Relaxed structures: Rb3K3Hg3Te2Se

Hydrostatic pressure was applied to Rb3K3Hg3Te2Se. The atoms and the lattice relaxed at each pressure.

Rb3K3Hg3Te2Se (Imm2), relaxed in r2SCAN+SOC:
{"group": "Imm2", "cell": {"a": 5.866, "b": 17.667, "c": 8.379}, "sites": [["Hg", "2b", 0, 0.5, 0.7439], ["Hg", "4d", 0, 0.1812, 0.7528], ["K", "2a", 0, 0, 0.5175], ["K", "4d", 0, 0.3402, 0.4894], ["Rb", "2a", 0, 0, 0.9811], ["Rb", "4d", 0, 0.3419, 0.0111], ["Se", "2b", 0, 0.5, 0.2533], ["Te", "4d", 0, 0.167, 0.2488]]}

Rb3K3Hg3Te2Se (Imm2), at 1 GPa, relaxed in r2SCAN:
{"group": "Imm2", "cell": {"a": 5.776, "b": 17.376, "c": 8.234}, "sites": [["Hg", "2b", 0, 0.5, 0.7444], ["Hg", "4d", 0, 0.1796, 0.7525], ["K", "2a", 0, 0, 0.5174], ["K", "4d", 0, 0.34, 0.4898], ["Rb", "2a", 0, 0, 0.9815], ["Rb", "4d", 0, 0.3416, 0.0106], ["Se", "2b", 0, 0.5, 0.2531], ["Te", "4d", 0, 0.1668, 0.2489]]}

Rb3K3Hg3Te2Se (Imm2), at 1 GPa, relaxed in PBEsol:
{"group": "Imm2", "cell": {"a": 5.675, "b": 17.116, "c": 8.127}, "sites": [["Hg", "2b", 0, 0.5, 0.7441], ["Hg", "4d", 0, 0.1824, 0.7526], ["K", "2a", 0, 0, 0.5182], ["K", "4d", 0, 0.3403, 0.4888], ["Rb", "2a", 0, 0, 0.981], ["Rb", "4d", 0, 0.3421, 0.0115], ["Se", "2b", 0, 0.5, 0.2534], ["Te", "4d", 0, 0.167, 0.2487]]}

Rb3K3Hg3Te2Se (Imm2), at 1 GPa, relaxed in r2SCAN+SOC:
{"group": "Imm2", "cell": {"a": 5.763, "b": 17.361, "c": 8.236}, "sites": [["Hg", "2b", 0, 0.5, 0.744], ["Hg", "4d", 0, 0.1811, 0.7527], ["K", "2a", 0, 0, 0.5183], ["K", "4d", 0, 0.3403, 0.4891], ["Rb", "2a", 0, 0, 0.9808], ["Rb", "4d", 0, 0.342, 0.0112], ["Se", "2b", 0, 0.5, 0.2534], ["Te", "4d", 0, 0.1669, 0.2488]]}

Rb3K3Hg3Te2Se (Imm2), at 2 GPa, relaxed in r2SCAN:
{"group": "Imm2", "cell": {"a": 5.694, "b": 17.132, "c": 8.12}, "sites": [["Hg", "2a", 0, 0, 0.2555], ["Hg", "4d", 0, 0.3203, 0.2476], ["K", "2b", 0, 0.5, 0.4819], ["K", "4d", 0, 0.1599, 0.5105], ["Rb", "2b", 0, 0.5, 0.0189], ["Rb", "4d", 0, 0.1583, 0.9892], ["Se", "2a", 0, 0, 0.7469], ["Te", "4d", 0, 0.3333, 0.7511]]}

Rb3K3Hg3Te2Se (Imm2), at 2 GPa, relaxed in PBEsol:
{"group": "Imm2", "cell": {"a": 5.597, "b": 16.874, "c": 8.015}, "sites": [["Hg", "2b", 0, 0.5, 0.7442], ["Hg", "4d", 0, 0.1822, 0.7525], ["K", "2a", 0, 0, 0.5187], ["K", "4d", 0, 0.3404, 0.4886], ["Rb", "2a", 0, 0, 0.9808], ["Rb", "4d", 0, 0.3422, 0.0116], ["Se", "2b", 0, 0.5, 0.2535], ["Te", "4d", 0, 0.1669, 0.2487]]}

Rb3K3Hg3Te2Se (Imm2), at 2 GPa, relaxed in r2SCAN+SOC:
{"group": "Imm2", "cell": {"a": 5.682, "b": 17.116, "c": 8.123}, "sites": [["Hg", "2a", 0, 0, 0.2559], ["Hg", "4d", 0, 0.3189, 0.2474], ["K", "2b", 0, 0.5, 0.4812], ["K", "4d", 0, 0.1597, 0.5111], ["Rb", "2b", 0, 0.5, 0.0194], ["Rb", "4d", 0, 0.1579, 0.9887], ["Se", "2a", 0, 0, 0.7466], ["Te", "4d", 0, 0.3332, 0.7513]]}

Rb3K3Hg3Te2Se (Imm2), at 3 GPa, relaxed in r2SCAN:
{"group": "Imm2", "cell": {"a": 5.625, "b": 16.928, "c": 8.024}, "sites": [["Hg", "2b", 0, 0.5, 0.7446], ["Hg", "4d", 0, 0.1798, 0.7524], ["K", "2a", 0, 0, 0.5185], ["K", "4d", 0, 0.3401, 0.4893], ["Rb", "2a", 0, 0, 0.9809], ["Rb", "4d", 0, 0.3418, 0.0109], ["Se", "2b", 0, 0.5, 0.2532], ["Te", "4d", 0, 0.1666, 0.2489]]}

Rb3K3Hg3Te2Se (Imm2), at 3 GPa, relaxed in PBEsol:
{"group": "Imm2", "cell": {"a": 5.532, "b": 16.676, "c": 7.922}, "sites": [["Hg", "2b", 0, 0.5, 0.7444], ["Hg", "4d", 0, 0.1819, 0.7525], ["K", "2a", 0, 0, 0.5191], ["K", "4d", 0, 0.3404, 0.4884], ["Rb", "2a", 0, 0, 0.9805], ["Rb", "4d", 0, 0.3422, 0.0116], ["Se", "2b", 0, 0.5, 0.2534], ["Te", "4d", 0, 0.1668, 0.2487]]}

Rb3K3Hg3Te2Se (Imm2), at 3 GPa, relaxed in r2SCAN+SOC:
{"group": "Imm2", "cell": {"a": 5.615, "b": 16.913, "c": 8.028}, "sites": [["Hg", "2a", 0, 0, 0.2558], ["Hg", "4d", 0, 0.319, 0.2475], ["K", "2b", 0, 0.5, 0.4808], ["K", "4d", 0, 0.1596, 0.5113], ["Rb", "2b", 0, 0.5, 0.0196], ["Rb", "4d", 0, 0.1578, 0.9886], ["Se", "2a", 0, 0, 0.7465], ["Te", "4d", 0, 0.3333, 0.7513]]}

Rb3K3Hg3Te2Se (Imm2), at 4 GPa, relaxed in r2SCAN:
{"group": "Imm2", "cell": {"a": 5.567, "b": 16.753, "c": 7.942}, "sites": [["Hg", "2a", 0, 0, 0.2553], ["Hg", "4d", 0, 0.3202, 0.2477], ["K", "2b", 0, 0.5, 0.4811], ["K", "4d", 0, 0.1598, 0.5109], ["Rb", "2b", 0, 0.5, 0.0193], ["Rb", "4d", 0, 0.1581, 0.989], ["Se", "2a", 0, 0, 0.7468], ["Te", "4d", 0, 0.3334, 0.7512]]}

Rb3K3Hg3Te2Se (Imm2), at 4 GPa, relaxed in PBEsol:
{"group": "Imm2", "cell": {"a": 5.476, "b": 16.504, "c": 7.842}, "sites": [["Hg", "2b", 0, 0.5, 0.7444], ["Hg", "4d", 0, 0.1818, 0.7524], ["K", "2a", 0, 0, 0.5194], ["K", "4d", 0, 0.3404, 0.4883], ["Rb", "2a", 0, 0, 0.9804], ["Rb", "4d", 0, 0.3422, 0.0117], ["Se", "2b", 0, 0.5, 0.2535], ["Te", "4d", 0, 0.1667, 0.2487]]}

Rb3K3Hg3Te2Se (Imm2), at 4 GPa, relaxed in r2SCAN+SOC:
{"group": "Imm2", "cell": {"a": 5.556, "b": 16.737, "c": 7.946}, "sites": [["Hg", "2b", 0, 0.5, 0.7443], ["Hg", "4d", 0, 0.181, 0.7525], ["K", "2a", 0, 0, 0.5196], ["K", "4d", 0, 0.3404, 0.4885], ["Rb", "2a", 0, 0, 0.9801], ["Rb", "4d", 0, 0.3423, 0.0115], ["Se", "2b", 0, 0.5, 0.2535], ["Te", "4d", 0, 0.1667, 0.2487]]}
